Computed properties of Re4S3Se2Te3 (Cm)

This crystal was modelled from Mo4S3Se2Te3 (Cm; itself made from MoS2 by substitution) by replacing Mo by Re.

How was it computed?
Structure relaxed by PBE+D3(BJ) in a DFT program.

Computing times, on virtual CPUs of a shared Intel Xeon (Granite Rapids) server
Method | k-points | One run
PBE+D3(BJ) | 9×5×9 | 2.5 min on 6 CPUs
r2SCAN+D3(BJ)-ATM | 9×5×9 | 4.7 min on 2 CPUs
HSEsol | 5×3×5 | 4.6 min on 6 CPUs
One run is the wall time to compute the 12-atom cell from scratch, at fixed geometry with those k-points, plus any analysis of its bands, orbitals and charges, which differs between methods.

The density of states is a broadened average over interpolated bands, and can be 20% or more from the value at the Fermi level itself. The formation energy's elemental references include the S8 molecule.

Where are the atoms?
The crystal is monoclinic (Cm). Its primitive cell in POSCAR format:
Re4S3Se2Te3
1.0
0 -3.1285 0
-1.3622 0 5.6883
-12.2439 1.5643 -5.0452
S Se Re Te
3 2 4 3
Direct
0.1725 0.475 0.345
0.9403 0.6224 0.8806
0.3288 0.025 0.6576
0.437 0.1072 0.8741
0.555 0.8784 0.11
0.6257 0.2085 0.2514
0.3793 0.7028 0.7586
0.1243 0.8014 0.2487
0.8776 0.2913 0.7551
0.7958 0.5139 0.5916
0.0573 0.3917 0.1147
0.7064 0.9824 0.4128

What does the calculation predict?
Formation energy (eV/atom): PBE+D3(BJ) gives −0.188
Volume per atom (Å³): PBE+D3(BJ) gives 19.95
Density of states within 0.4 eV of E_F (states/eV per atom): PBE+D3(BJ) gives 0.32

It has no band gap in PBE+D3(BJ), and the states at the Fermi level are mainly Re d.